Relaxed structures from a DFT study of interstitial Zn in BN (F-43m)

They can include metastable forms and reference structures, such as a clean host or a free molecule. Learned potentials proposed many of the starting structures, and made any amorphous part.

A periodic cell (B64N64Zn), relaxed in DD-RSH-CAM:
129
Lattice="-7.2194 0 7.2194 0 7.2194 7.2194 -7.2194 7.2194 0" pbc="T T T"
B -1.833 1.825 0.009
B -3.64 3.628 0.014
B -1.837 3.632 1.815
B -7.195 5.433 1.782
B -3.649 5.442 1.818
N -6.192 6.392 2.47
N -8.281 8.288 2.556
N -2.747 2.728 2.714
N -4.538 4.369 2.701
B -1.84 1.837 3.579
B -3.612 3.563 3.621
B -0.022 3.632 3.613
B -1.834 5.435 3.611
B -5.426 6.175 3.626
B -5.537 4.747 3.697
Zn -7.302 7.282 3.656
N -4.526 2.675 4.53
N -2.746 4.534 4.504
N -9.933 8.116 4.51
N -8.14 9.951 4.509
N -6.464 4.265 4.611
N -4.418 6.574 4.557
N -8.267 6.152 4.662
N -6.188 8.309 4.66
B -1.823 3.627 5.414
B -0.022 5.432 5.418
B -3.625 5.463 5.409
B -9.057 7.185 5.446
B -10.831 9.009 5.421
B -7.21 9.081 5.446
B -5.444 3.521 5.477
B -7.292 5.358 5.465
B -5.393 7.357 5.489
N -4.544 4.532 6.291
N -9.966 6.325 6.345
N -6.325 6.324 6.299
N -2.725 6.341 6.319
N -11.743 8.129 6.317
N -8.133 8.13 6.314
N -9.941 9.941 6.31
N -6.337 9.98 6.35
N -8.143 11.752 6.317
N -6.342 2.684 6.351
N -8.161 4.487 6.367
N -4.501 8.175 6.372
B -7.235 0.024 7.22
B -5.432 1.823 7.219
B -7.252 3.619 7.24
B -3.62 3.633 7.211
B -12.646 5.433 7.219
B -9.06 5.419 7.242
B -5.437 5.431 7.212
B -1.817 5.44 7.221
B -10.836 7.229 7.215
B -7.239 7.225 7.209
B -3.63 7.246 7.231
B -9.036 9.037 7.214
B -5.434 9.048 7.234
B -7.237 10.852 7.226
N -8.153 2.753 8.107
N -9.97 4.53 8.148
N -6.337 4.53 8.12
N -11.726 6.349 8.095
N -8.146 6.327 8.12
N -4.53 6.327 8.119
N -9.939 8.144 8.115
N -6.339 8.124 8.115
N -2.752 8.133 8.104
N -13.553 8.181 8.085
N -8.139 9.94 8.119
N -4.539 9.923 8.118
N -11.743 9.961 8.108
N -6.33 11.731 8.115
N -9.938 11.755 8.115
N -8.132 13.558 8.122
B -12.609 7.323 8.917
B -7.271 1.861 9
B -5.433 3.634 9.025
B -7.243 5.429 9.025
B -3.623 5.432 9.028
B -9.046 7.235 9.017
B -5.436 7.223 9.022
B -1.845 7.268 9.004
B -7.251 9.01 9.013
B -3.636 9.029 9.027
B -10.831 9.076 9.011
B -5.452 10.769 8.991
B -9.033 10.853 9.021
N -8.151 4.535 9.929
N -9.958 6.346 9.933
N -6.339 6.327 9.926
N -8.149 8.126 9.922
N -4.532 8.12 9.927
N -11.723 8.199 9.906
N -6.358 9.887 9.918
N -13.559 9.959 9.928
N -9.933 9.96 9.92
N -8.117 11.742 9.942
N -11.749 11.752 9.925
N -9.938 13.548 9.931
B -5.433 5.429 10.832
B -7.244 7.225 10.828
B -3.619 7.221 10.834
B -10.778 7.35 10.828
B -9.046 9.042 10.83
B -5.437 9.001 10.833
B -7.312 10.728 10.839
B -10.845 10.854 10.835
B -12.622 9.099 10.858
B -9.064 12.611 10.869
N -8.148 6.333 11.731
N -6.342 8.12 11.736
N -9.91 8.187 11.736
N -8.182 9.895 11.742
N -11.723 9.982 11.736
N -9.97 11.719 11.737
N -13.557 11.753 11.735
N -11.75 13.546 11.735
B -9.039 7.244 12.638
B -5.43 7.225 12.64
B -7.249 9.014 12.647
B -12.65 10.86 12.645
B -10.854 12.642 12.645
B -10.837 9.072 12.651
B -9.065 10.829 12.653
N -8.147 8.133 13.544
N -11.753 11.752 13.546
N -13.556 13.551 13.539
N -9.951 9.95 13.555

A periodic cell (B64N64Zn, charge -1, net moment 1 μB), relaxed in DD-RSH-CAM:
129
Lattice="-7.2194 0 7.2194 0 7.2194 7.2194 -7.2194 7.2194 0" pbc="T T T"
B -0.061 1.836 1.783
B -1.835 3.622 1.797
B -3.631 5.424 1.799
B -5.433 7.175 1.774
N -6.291 6.168 2.462
N -8.298 8.278 2.558
N -2.762 2.745 2.7
N -4.533 4.49 2.691
B -5.633 5.28 3.444
B -1.857 1.837 3.572
B -3.639 3.621 3.603
B -0.018 3.612 3.607
Zn -7.24 7.227 3.606
B -5.431 9.064 3.661
N -4.541 2.719 4.506
N -6.427 4.453 4.498
N -2.658 4.462 4.512
B -5.15 6.349 4.481
N -3.873 6.326 4.514
N -9.96 8.13 4.504
N -8.151 9.944 4.506
N -8.301 6.183 4.652
N -6.288 8.369 4.666
B -3.637 1.812 5.41
B -5.452 3.622 5.392
B -7.321 5.39 5.447
B -0.018 5.42 5.418
B -9.081 7.2 5.438
B -3.631 9.04 5.414
B -7.26 9.106 5.447
B -9.022 10.813 5.409
B -5.438 10.843 5.425
B -3.43 5.37 5.47
B -5.624 7.393 5.559
N -6.338 2.722 6.314
N -8.168 4.49 6.346
N -4.53 4.55 6.285
N -9.983 6.324 6.341
N -11.76 8.132 6.313
N -8.169 8.139 6.327
N -4.532 8.144 6.347
N -9.957 9.936 6.314
N -8.137 11.735 6.318
N -6.423 6.337 6.38
N -2.655 6.323 6.375
N -6.352 9.972 6.35
B -5.444 1.812 7.22
B -7.253 3.62 7.218
B -3.638 3.621 7.216
B -9.065 5.417 7.228
B -5.45 5.443 7.215
B -10.858 7.222 7.22
B -7.282 7.233 7.244
B -3.637 7.233 7.218
B -0.019 7.231 7.225
B -9.062 9.033 7.222
B -5.438 9.05 7.232
B -1.835 9.041 7.216
B -7.239 10.836 7.222
B -3.638 10.836 7.221
B -9.021 12.648 7.244
B -5.438 12.632 7.213
N -8.147 2.742 8.094
N -9.958 4.519 8.122
N -6.337 4.522 8.114
N -11.734 6.322 8.095
N -8.152 6.326 8.121
N -4.541 6.33 8.117
N -13.56 8.131 8.118
N -9.957 8.131 8.122
N -6.349 8.137 8.124
N -2.762 8.136 8.092
N -11.76 9.933 8.121
N -8.156 9.933 8.12
N -4.541 9.936 8.119
N -9.956 11.74 8.119
N -6.35 11.705 8.083
N -8.152 13.548 8.11
B -7.261 12.609 8.948
B -5.443 3.617 9.025
B -7.238 5.423 9.017
B -3.637 5.427 9.024
B -9.023 7.227 8.998
B -5.442 7.234 9.02
B -1.858 7.265 9
B -10.86 9.024 9.033
B -7.244 9.036 9.021
B -3.642 9.042 9.017
B -9.062 10.834 9.022
B -5.438 10.824 9.008
N -8.128 4.515 9.913
N -9.875 6.327 9.865
N -6.339 6.327 9.921
N -8.134 8.136 9.918
N -4.541 8.134 9.92
N -13.56 9.937 9.924
N -9.957 9.933 9.923
N -6.348 9.929 9.918
N -11.76 11.742 9.923
N -8.171 11.727 9.915
N -9.961 13.55 9.924
N -11.75 8.095 9.96
B -9.009 5.408 10.813
B -5.439 5.423 10.829
B -7.237 7.232 10.825
B -3.635 7.23 10.826
B -10.648 7.284 10.776
B -5.441 9.036 10.823
B -9.023 9.06 10.83
B -10.858 10.837 10.833
B -7.284 10.811 10.824
B -9.082 12.618 10.856
N -8.133 6.327 11.728
N -6.339 8.134 11.727
N -9.873 8.193 11.729
N -8.153 9.933 11.729
N -11.732 9.961 11.733
N -13.558 11.739 11.73
N -9.984 11.715 11.73
N -11.76 13.545 11.729
B -9.009 7.244 12.65
B -5.439 7.229 12.634
B -7.238 9.04 12.634
B -9.065 10.83 12.64
B -10.864 12.638 12.639
N -8.128 8.142 13.54
N -9.957 9.934 13.536
N -11.758 11.739 13.535
N -13.558 13.545 13.534

A periodic cell (B64N64Zn, charge -2), relaxed in DD-RSH-CAM:
129
Lattice="-7.2194 0 7.2194 0 7.2194 7.2194 -7.2194 7.2194 0" pbc="T T T"
B -1.787 1.813 0.049
B -3.587 3.621 0.042
B -5.405 5.428 0.049
B -7.214 7.232 0.045
B -1.774 3.606 1.837
B -9.038 7.238 1.84
B -7.223 9.034 1.835
B -3.584 1.82 1.851
B -5.359 3.636 1.856
B -5.426 7.217 1.861
N -4.29 4.437 2.623
N -2.646 2.691 2.733
N -6.512 6.392 2.681
N -8.175 8.149 2.722
B -3.523 3.588 3.635
B -9.059 5.427 3.648
B -10.833 7.237 3.646
B -7.332 7.307 3.623
B -9.022 9.039 3.642
B -5.438 9.038 3.621
B -7.199 10.835 3.639
B -5.398 1.833 3.659
B -6.064 5.48 3.658
B -4.648 5.163 3.875
N -6.453 8.244 4.401
N -4.467 2.707 4.504
N -4.013 6.285 4.496
N -9.936 8.141 4.549
N -8.11 9.943 4.548
N -6.598 4.499 4.577
N -2.563 4.483 4.56
N -8.189 6.347 4.562
B -5.103 4.037 5.028
B -3.623 1.831 5.449
Zn -5.356 7.148 5.372
B -7.221 9.039 5.42
B -8.969 10.825 5.449
B -7.196 1.832 5.493
B -9.034 3.609 5.465
B -10.833 5.425 5.458
B -7.344 5.383 5.532
B -3.412 5.44 5.486
B -12.627 7.242 5.456
B -9.051 7.242 5.459
B -3.57 9.048 5.482
B -5.401 10.829 5.453
B -7.197 12.643 5.458
N -4.452 4.575 6.337
N -8.118 8.126 6.346
N -9.915 9.938 6.346
N -6.293 9.928 6.35
N -6.384 2.652 6.422
N -8.183 4.489 6.381
N -9.939 6.329 6.362
N -2.616 6.346 6.401
N -11.735 8.138 6.354
N -8.084 11.734 6.369
N -6.455 6.174 6.459
N -4.364 8.249 6.474
B -5.453 1.834 7.241
B -7.203 3.573 7.249
B -3.623 3.623 7.23
B -5.43 5.389 7.247
B -9.018 9.032 7.246
B -9.02 5.411 7.261
B -10.836 7.239 7.26
B -7.22 7.191 7.26
B -3.568 7.259 7.279
B -5.358 9.042 7.27
B -7.193 10.83 7.262
B -9.002 12.647 7.266
N -9.885 4.522 8.133
N -4.508 6.33 8.149
N -6.295 8.128 8.149
N -11.732 9.934 8.147
N -9.93 11.737 8.146
N -8.138 13.54 8.147
N -8.121 2.71 8.171
N -6.3 4.492 8.167
N -11.725 6.32 8.171
N -8.116 6.327 8.164
N -13.534 8.11 8.18
N -9.915 8.132 8.15
N -2.682 8.133 8.182
N -8.113 9.934 8.153
N -4.494 9.956 8.177
N -6.306 11.751 8.175
B -10.748 5.417 9.02
B -7.194 5.414 9.05
B -8.979 7.229 9.042
B -10.836 9.025 9.049
B -12.632 10.833 9.047
B -9.05 10.829 9.045
B -10.836 12.643 9.047
B -7.296 12.641 9.023
B -5.398 7.231 9.051
B -7.193 9.041 9.055
N -9.828 6.338 9.906
N -13.523 9.949 9.935
N -8.178 11.726 9.94
N -8.083 4.516 9.951
N -6.297 6.328 9.958
N -11.723 8.109 9.967
N -8.09 8.144 9.954
N -4.505 8.137 9.96
N -9.934 9.926 9.955
N -6.305 9.961 9.976
N -11.726 11.738 9.958
N -9.941 13.547 9.957
B -10.671 7.246 10.841
B -8.956 5.417 10.859
B -7.191 7.242 10.867
B -9.006 9.037 10.873
B -10.835 10.829 10.865
B -7.313 10.801 10.876
B -12.623 12.642 10.862
N -8.082 6.335 11.768
N -6.301 8.14 11.771
N -9.86 8.166 11.768
N -11.728 9.926 11.769
N -8.148 9.913 11.771
N -13.519 11.739 11.768
N -9.941 11.736 11.769
N -11.729 13.547 11.768
B -8.982 7.242 12.687
N -8.112 8.123 13.582
N -9.902 9.951 13.577
N -11.725 11.74 13.58
N -13.523 13.548 13.579

A periodic cell (B64N64Zn, charge +1, net moment 1 μB), relaxed in r2SCAN:
129
Lattice="-7.2194 0 7.2194 0 7.2194 7.2194 -7.2194 7.2194 0" pbc="T T T"
B -1.829 3.62 1.805
B -3.612 5.401 1.815
N -8.314 8.314 2.522
N -2.763 2.745 2.705
N -4.506 4.492 2.715
N -6.158 6.245 2.656
B -5.798 7.604 3.229
B -1.872 1.853 3.571
B -7.23 3.611 3.62
B -3.625 3.609 3.617
B -0.027 3.637 3.615
B -5.365 5.35 3.633
B -1.809 5.407 3.622
Zn -7.571 7.196 3.64
B -3.548 7.184 3.653
N -4.526 2.708 4.517
N -6.328 4.51 4.521
N -2.71 4.503 4.523
N -4.481 6.29 4.545
N -9.948 8.118 4.511
N -8.135 9.925 4.501
N -6.157 8.18 4.587
N -8.323 6.108 4.729
B -3.623 1.805 5.414
B -5.423 3.606 5.424
B -3.595 5.392 5.445
B -0.018 5.418 5.421
B -1.809 7.217 5.431
B -7.249 9.046 5.429
B -3.613 9.022 5.435
B -9.036 10.825 5.425
B -5.44 10.852 5.435
B -7.26 5.367 5.471
B -9.094 7.175 5.473
B -5.365 7.204 5.487
N -6.329 2.712 6.315
N -4.518 4.506 6.33
N -6.328 6.315 6.325
N -2.71 6.312 6.331
N -11.745 8.126 6.314
N -8.135 8.112 6.313
N -4.506 8.119 6.343
N -9.937 9.923 6.322
N -6.338 9.929 6.321
N -8.134 11.731 6.324
N -8.139 4.476 6.359
N -9.983 6.311 6.36
B -5.426 1.817 7.197
B -7.239 3.61 7.227
B -3.617 3.611 7.226
B -9.046 5.406 7.239
B -5.424 5.413 7.232
B -1.816 5.414 7.231
B -10.843 7.221 7.214
B -7.231 7.218 7.226
B -3.625 7.22 7.228
B -0.028 7.223 7.2
B -9.036 9.027 7.223
B -5.433 9.023 7.232
B -1.829 9.033 7.217
B -7.24 10.83 7.228
B -3.634 10.828 7.228
B -5.439 12.623 7.205
N -8.137 2.739 8.097
N -9.949 4.512 8.128
N -6.33 4.52 8.124
N -11.721 6.304 8.084
N -8.138 6.319 8.124
N -4.526 6.318 8.128
N -13.554 8.128 8.08
N -9.944 8.123 8.129
N -6.334 8.122 8.126
N -2.763 8.13 8.09
N -11.748 9.927 8.127
N -8.135 9.927 8.128
N -4.542 9.932 8.122
N -9.937 11.733 8.131
N -6.338 11.734 8.126
N -8.136 13.554 8.13
B -12.638 7.175 8.829
B -7.266 1.846 8.991
B -5.426 3.64 9.019
B -7.234 5.42 9.029
B -3.622 5.423 9.032
B -9.031 7.22 9.031
B -5.431 7.22 9.031
B -1.873 7.267 8.984
B -7.233 9.024 9.032
B -3.646 9.034 9.023
B -10.825 9.051 9.006
B -9.035 10.834 9.03
B -5.433 10.824 9.033
B -7.247 12.629 9.012
N -8.14 4.518 9.928
N -9.927 6.306 9.933
N -6.334 6.32 9.931
N -8.137 8.123 9.931
N -4.533 8.125 9.928
N -9.944 9.926 9.93
N -6.334 9.929 9.932
N -13.553 9.974 9.926
N -11.745 11.741 9.929
N -8.134 11.741 9.944
N -9.947 13.543 9.937
N -11.688 8.087 9.968
B -5.432 5.423 10.834
B -7.233 7.221 10.836
B -3.632 7.222 10.834
B -9.031 9.026 10.836
B -5.43 9.026 10.835
B -10.844 10.842 10.835
B -12.641 9.226 10.884
B -9.094 12.583 10.882
N -8.135 6.317 11.738
N -9.926 8.122 11.748
N -6.333 8.125 11.734
N -8.139 9.931 11.736
N -13.556 11.74 11.738
N -9.984 11.695 11.743
N -11.753 13.537 11.737
N -11.722 9.971 11.751
B -5.432 7.224 12.633
B -7.233 9.028 12.635
B -10.866 12.629 12.647
B -9.047 10.818 12.651
N -8.139 8.127 13.537
N -9.949 9.926 13.542
N -11.761 11.729 13.545
N -13.555 13.538 13.535

A periodic cell (B64N64Zn, charge -1, net moment 1 μB), relaxed in r2SCAN with forces of up to 0.14 eV/Å left:
129
Lattice="-7.2194 0 7.2194 0 7.2194 7.2194 -7.2194 7.2194 0" pbc="T T T"
B -1.8 1.821 0.032
B -3.6 3.622 0.032
B -3.601 1.821 1.839
B -5.409 3.621 1.834
B -1.804 3.617 1.835
B -3.603 5.425 1.828
B -9.02 7.231 1.833
B -7.216 9.038 1.828
N -6.321 6.325 2.07
N -2.704 2.717 2.735
N -4.499 4.492 2.727
N -8.149 8.141 2.726
B -6.288 6.351 3.353
B -5.408 1.817 3.637
B -1.815 1.828 3.634
B -7.199 3.622 3.646
B -3.593 3.606 3.634
B -9.019 5.442 3.645
B -1.798 5.414 3.634
B -10.824 7.233 3.638
B -3.579 7.18 3.63
B -5.462 9.062 3.629
B -7.228 10.843 3.635
B -5.252 5.283 3.826
B -7.358 7.387 3.824
N -4.505 2.711 4.542
N -2.671 4.486 4.543
N -4.272 6.173 4.488
N -9.93 8.137 4.542
N -6.469 8.37 4.485
N -8.156 9.971 4.544
N -6.307 4.455 4.617
N -8.186 6.334 4.617
B -7.219 1.821 5.433
B -9.022 3.619 5.448
B -10.82 5.422 5.434
B -12.628 7.232 5.434
Zn -5.413 7.229 5.431
B -1.811 7.231 5.434
B -10.824 9.037 5.44
B -9.026 10.836 5.435
B -5.41 10.83 5.434
B -7.222 12.639 5.434
B -5.407 3.594 5.478
B -7.252 5.389 5.516
B -3.536 5.391 5.46
B -9.047 7.234 5.478
B -7.25 9.105 5.459
B -3.588 9.054 5.474
N -6.316 2.715 6.346
N -9.927 6.325 6.346
N -2.697 6.33 6.346
N -11.723 8.137 6.328
N -6.311 9.944 6.346
N -8.125 11.735 6.331
N -8.152 4.489 6.364
N -4.502 4.508 6.364
N -8.133 8.139 6.364
N -9.926 9.934 6.35
N -6.453 6.187 6.492
N -4.368 8.274 6.49
B -5.413 1.841 7.219
B -1.83 5.428 7.217
B -10.801 7.228 7.22
B -7.213 10.812 7.218
B -7.224 3.61 7.262
B -9.032 5.417 7.262
B -5.438 5.402 7.276
B -7.24 7.202 7.276
B -3.586 7.262 7.272
B -9.026 9.034 7.258
B -5.379 9.055 7.272
B -10.827 10.834 7.257
N -11.669 6.325 8.069
N -13.535 8.193 8.068
N -6.316 11.68 8.07
N -8.181 13.544 8.068
N -8.122 2.713 8.152
N -9.927 4.518 8.153
N -6.317 4.495 8.177
N -8.146 6.324 8.177
N -4.511 6.331 8.155
N -9.928 8.132 8.152
N -6.31 8.13 8.154
N -2.678 8.136 8.176
N -11.728 9.933 8.151
N -8.121 9.936 8.151
N -4.505 9.964 8.176
N -9.925 11.74 8.15
B -12.581 7.28 8.849
B -7.272 12.591 8.847
B -7.223 5.419 9.06
B -9.024 7.223 9.055
B -5.411 7.231 9.05
B -10.837 9.023 9.057
B -7.214 9.032 9.052
B -12.637 10.837 9.054
B -9.02 10.841 9.053
B -10.828 12.646 9.052
N -9.902 6.322 9.928
N -11.765 8.096 9.945
N -13.538 9.96 9.927
N -8.092 11.768 9.943
N -8.121 4.52 9.952
N -6.315 6.326 9.954
N -8.119 8.132 9.954
N -4.507 8.134 9.954
N -9.927 9.933 9.954
N -6.312 9.938 9.954
N -11.728 11.742 9.954
N -9.922 13.548 9.954
B -7.218 7.229 10.854
B -9.024 9.032 10.859
B -10.829 10.836 10.859
B -12.632 12.642 10.855
N -8.121 6.326 11.752
N -9.924 8.132 11.754
N -6.314 8.134 11.753
N -11.729 9.937 11.754
N -8.12 9.941 11.75
N -13.536 11.739 11.752
N -9.919 11.741 11.75
N -11.727 13.546 11.753
N -8.126 8.142 13.541
N -11.718 11.734 13.542
N -13.534 13.546 13.547
N -9.9 9.96 13.562
B -7.235 7.245 14.425
B -12.616 12.626 14.425
